Relaxed structures: BeCdSeTe

A uniaxial stress strained BeCdSeTe along [001]. Positive strain is tensile. Indices refer to the conventional cell of the ordered crystal (Pmm2). On the tetragonal axes of the simpler crystal in which Se and Te aren't told apart, [001] is of the type <001>. The atoms and the rest of the lattice relaxed, so that the only stress is the imposed one.

BeCdSeTe (Pmm2), relaxed in rMS-RPBEl (VASP):
{"group": "Pmm2", "cell": {"a": 4.077, "b": 4.162, "c": 6.1}, "sites": [["Be", "1d", 0.5, 0.5, 0.4844], ["Cd", "1a", 0, 0, 0.0182], ["Se", "1b", 0, 0.5, 0.2919], ["Te", "1c", 0.5, 0, 0.7055]]}

BeCdSeTe (Pmm2), +0.5% uniaxial strain along [001], relaxed in r2SCAN (VASP):
{"group": "Pmm2", "cell": {"a": 4.047, "b": 4.133, "c": 6.096}, "sites": [["Be", "1d", 0.5, 0.5, 0.4835], ["Cd", "1a", 0, 0, 0.0197], ["Se", "1b", 0, 0.5, 0.292], ["Te", "1c", 0.5, 0, 0.7047]]}

BeCdSeTe (Pmm2), +0.5% uniaxial strain along [001], relaxed in PBEsol (Quantum ESPRESSO):
{"group": "Pmm2", "cell": {"a": 4.015, "b": 4.1, "c": 6.039}, "sites": [["Be", "1d", 0.5, 0.5, 0.4831], ["Cd", "1a", 0, 0, 0.0203], ["Se", "1b", 0, 0.5, 0.2927], ["Te", "1c", 0.5, 0, 0.7039]]}

BeCdSeTe (Pmm2), +0.5% uniaxial strain along [001], relaxed in rMS-RPBEl (VASP):
{"group": "Pmm2", "cell": {"a": 4.07, "b": 4.155, "c": 6.131}, "sites": [["Be", "1d", 0.5, 0.5, 0.4844], ["Cd", "1a", 0, 0, 0.0181], ["Se", "1b", 0, 0.5, 0.2919], ["Te", "1c", 0.5, 0, 0.7057]]}

BeCdSeTe (Pmm2), +1% uniaxial strain along [001], relaxed in r2SCAN (VASP):
{"group": "Pmm2", "cell": {"a": 4.04, "b": 4.125, "c": 6.126}, "sites": [["Be", "1d", 0.5, 0.5, 0.4836], ["Cd", "1a", 0, 0, 0.0196], ["Se", "1b", 0, 0.5, 0.292], ["Te", "1c", 0.5, 0, 0.7049]]}

BeCdSeTe (Pmm2), +1% uniaxial strain along [001], relaxed in PBEsol (Quantum ESPRESSO):
{"group": "Pmm2", "cell": {"a": 4.008, "b": 4.092, "c": 6.069}, "sites": [["Be", "1d", 0.5, 0.5, 0.4832], ["Cd", "1a", 0, 0, 0.0201], ["Se", "1b", 0, 0.5, 0.2926], ["Te", "1c", 0.5, 0, 0.7041]]}

BeCdSeTe (Pmm2), +1% uniaxial strain along [001], relaxed in rMS-RPBEl (VASP):
{"group": "Pmm2", "cell": {"a": 4.062, "b": 4.148, "c": 6.161}, "sites": [["Be", "1d", 0.5, 0.5, 0.4844], ["Cd", "1a", 0, 0, 0.018], ["Se", "1b", 0, 0.5, 0.2918], ["Te", "1c", 0.5, 0, 0.7058]]}

BeCdSeTe (Pmm2), +1.5% uniaxial strain along [001], relaxed in r2SCAN (VASP):
{"group": "Pmm2", "cell": {"a": 4.033, "b": 4.118, "c": 6.157}, "sites": [["Be", "1d", 0.5, 0.5, 0.4836], ["Cd", "1a", 0, 0, 0.0194], ["Se", "1b", 0, 0.5, 0.2919], ["Te", "1c", 0.5, 0, 0.705]]}

BeCdSeTe (Pmm2), +1.5% uniaxial strain along [001], relaxed in PBEsol (Quantum ESPRESSO):
{"group": "Pmm2", "cell": {"a": 4.0, "b": 4.084, "c": 6.099}, "sites": [["Be", "1d", 0.5, 0.5, 0.4832], ["Cd", "1a", 0, 0, 0.02], ["Se", "1b", 0, 0.5, 0.2925], ["Te", "1c", 0.5, 0, 0.7043]]}

BeCdSeTe (Pmm2), +1.5% uniaxial strain along [001], relaxed in rMS-RPBEl (VASP):
{"group": "Pmm2", "cell": {"a": 4.055, "b": 4.141, "c": 6.192}, "sites": [["Be", "1d", 0.5, 0.5, 0.4845], ["Cd", "1a", 0, 0, 0.018], ["Se", "1b", 0, 0.5, 0.2917], ["Te", "1c", 0.5, 0, 0.7058]]}

BeCdSeTe (Pmm2), +1.5% uniaxial strain along [001], other dimensions held, relaxed in r2SCAN (VASP):
{"group": "Pmm2", "cell": {"a": 4.054, "b": 4.142, "c": 6.157}, "sites": [["Be", "1d", 0.5, 0.5, 0.4838], ["Cd", "1a", 0, 0, 0.0195], ["Se", "1b", 0, 0.5, 0.2917], ["Te", "1c", 0.5, 0, 0.7051]]}

BeCdSeTe (Pmm2), +1.5% uniaxial strain along [001], other dimensions held, relaxed in PBEsol (Quantum ESPRESSO):
{"group": "Pmm2", "cell": {"a": 4.022, "b": 4.108, "c": 6.099}, "sites": [["Be", "1d", 0.5, 0.5, 0.4833], ["Cd", "1a", 0, 0, 0.0201], ["Se", "1b", 0, 0.5, 0.2922], ["Te", "1c", 0.5, 0, 0.7043]]}

BeCdSeTe (Pmm2), +1.5% uniaxial strain along [001], other dimensions held, relaxed in rMS-RPBEl (VASP):
{"group": "Pmm2", "cell": {"a": 4.077, "b": 4.163, "c": 6.192}, "sites": [["Be", "1d", 0.5, 0.5, 0.4846], ["Cd", "1a", 0, 0, 0.0179], ["Se", "1b", 0, 0.5, 0.2915], ["Te", "1c", 0.5, 0, 0.706]]}
